Relaxed structures: GaAs

Films of GaAs with (110) faces were cut to different thicknesses. Each has the bulk's composition, and bare surfaces. The in-plane lattice was held at the bulk's, and all atoms relaxed.

The (110) surface of GaAs (F-43m), 8.1 Å film, relaxed in PBE (VASP):
8
Lattice="4.0643 0 0 0 5.7478 0 0 0 19.0993" pbc="T T F"
As 0.335 4.573 6.242
Ga 2.367 3.383 6.974
Ga 0.335 0.081 8.408
As 2.367 1.532 8.588
As 0.335 4.406 10.511
Ga 2.367 2.955 10.691
Ga 0.335 0.509 12.125
As 2.367 1.7 12.857

The (110) surface of GaAs (F-43m), 10.2 Å film, relaxed in PBE (VASP):
10
Lattice="4.0643 0 0 0 5.7478 0 0 0 21.1324" pbc="T T F"
As 0.335 4.619 6.264
Ga 2.367 3.413 6.95
Ga 0.335 0.092 8.457
As 2.367 1.541 8.538
Ga 2.367 3.006 10.566
As 0.335 4.463 10.566
As 2.367 1.541 12.594
Ga 0.335 0.092 12.675
Ga 2.367 3.413 14.182
As 0.335 4.619 14.869
